Trigonal Ti2Ru3Sb2 from first principles

The starting structure is a calculated one from the Open Quantum Materials Database.

Method
Our DFT code relaxed the cell in r2SCAN, with our DFT code's soft PAW datasets, plane waves to 500 eV, Gaussian smearing of 0.02 eV. That geometry also served for the hybrid HSE06 (our DFT code) and r2SCAN+SOC (our DFT code). A copy was also relaxed with PBEsol (our DFT code).

Computing times, on virtual CPUs of a shared AMD EPYC server
Method | k-points | One run
r2SCAN (our DFT code) | 7×7×7 | 66 s on 1 CPU
r2SCAN (VASP) | 7×7×7 | not given
PBEsol (our DFT code) | 7×7×7 | 37 s on 1 CPU
r2SCAN+SOC (our DFT code) | 7×7×7 | 2.4 min on 1 CPU
HSEsol (our DFT code) | 4×4×4 | 74 s on 1 CPU
HSE06 (our DFT code) | 4×4×4 | 75 s on 1 CPU
One run is the wall time to compute the 7-atom cell from scratch, at fixed geometry with those k-points, plus any analysis of its bands, orbitals and charges, which differs between methods.

Properties
Property | r2SCAN | HSE06 | PBEsol | r2SCAN+SOC
Band gap (eV) | 0.55 | 1.10 | 0.32 | 0.53
Formation energy (eV/atom) | −0.650 | n/a | −0.571 | n/a
Volume per atom (Å³) | 16.79 | n/a | 16.52 | n/a
Bulk modulus (GPa) | n/a | n/a | 196 | n/a
Harmonic-mean electron mass (m_e) | 0.687 | n/a | 0.660 | 0.690
Harmonic-mean hole mass (m_e) | 0.63 | n/a | 0.69 | 0.46

In r2SCAN the gap is indirect; the valence edge is mainly Ti d; the conduction edge is mainly Ti d.

Stability
At 0 K, PBEsol finds no imaginary vibration at the zone centre.

Structure
The crystal is trigonal (R3m). Its primitive cell in extended XYZ format, in Å:
7
Lattice="4.375 0 0 2.1875 -3.7888 0 0 2.5259 -7.0903" pbc="T T T"
Ti 2.187 -1.263 -7.086
Ti 4.375 -2.526 -3.381
Ru 4.375 0 -2.635
Ru 2.187 1.263 -6.063
Ru 2.187 -1.263 -4.371
Sb 4.375 0 -5.373
Sb 2.187 -1.263 -1.61